Crystal record: In6GaAs7 (R3m)

The starting structure is that of InAs (F-43m), with 1/7 of the In replaced by Ga in one ordered arrangement.

PBE: plane-wave DFT (VASP), gave the structure
PET-MAD-S 1.6: machine-learned potential, relaxed for itself

Computing times, on virtual CPUs of a shared server
Method | k-points | One run
PBE (VASP) | 7×7×7 | 3.8 min on 8 CPUs
SCAN (VASP) | 7×7×7 | 22 min on 12 CPUs
PET-MAD-S 1.6 | n/a | under 1 s on 1 CPU
One run is the wall time to compute the 14-atom cell from scratch, at fixed geometry with those k-points, plus any analysis of its bands, orbitals and charges, which differs between methods.

data_In6GaAs7
_symmetry_space_group_name_H-M 'R3m'
_symmetry_Int_Tables_number 160
_cell_length_a 4.336
_cell_length_b 4.336
_cell_length_c 74.337
_cell_angle_alpha 90
_cell_angle_beta 90
_cell_angle_gamma 120
loop_
_atom_site_label
_atom_site_fract_x
_atom_site_fract_y
_atom_site_fract_z
Ga1 0 0 0.6787
As1 0 0 0.0021
As2 0 0 0.7123
As3 0 0 0.4272
As4 0 0 0.1421
As5 0 0 0.8571
As6 0 0 0.5721
As7 0 0 0.287
In1 0 0 0.3912
In2 0 0 0.1061
In3 0 0 0.8211
In4 0 0 0.5361
In5 0 0 0.251
In6 0 0 0.966

In has 4 As at 2.66 to 2.68 Å; Ga has 4 As at 2.50 to 2.61 Å.

At 0 K, PET-MAD-S 1.6 finds no imaginary vibration in a supercell of 56 atoms.

Method | Formation energy (eV/atom) | Volume per atom (Å³) | Bulk modulus (GPa)
PBE | −0.243 | 28.81 | n/a
PET-MAD-S 1.6 | −0.376 | 27.63 | 56

It has no band gap in PBE. The tight-binding model GFN1-xTB has no result, as it failed a test of convergence.